Relaxed structures: AuCu3

In AuCu3, every Cu atom was replaced by Ni, Zn or Ag. Each began in the structure of AuCu3, and the atoms and the lattice relaxed within its symmetry.

AuZn3 (R-3m), unstable to distortion according to a learned potential, relaxed in PBEsol (Quantum ESPRESSO):
{"group": "R-3m", "cell": {"a": 2.838, "c": 25.64}, "sites": [["Au", "3b", 0, 0, 0.5], ["Zn", "3a", 0, 0, 0], ["Zn", "6c", 0, 0, 0.2525]]}

AuAg3 (R-3m), relaxed in PBEsol (Quantum ESPRESSO):
{"group": "R-3m", "cell": {"a": 2.876, "c": 28.009}, "sites": [["Ag", "3a", 0, 0, 0], ["Ag", "6c", 0, 0, 0.2504], ["Au", "3b", 0, 0, 0.5]]}

AuNi3 (R-3m), held on the lattice of AuCu3, spin-polarized, relaxed in PBEsol (Quantum ESPRESSO):
{"group": "R-3m", "cell": {"a": 2.693, "c": 24.959}, "sites": [["Au", "3b", 0, 0, 0.5], ["Ni", "3a", 0, 0, 0], ["Ni", "6c", 0, 0, 0.2574]]}
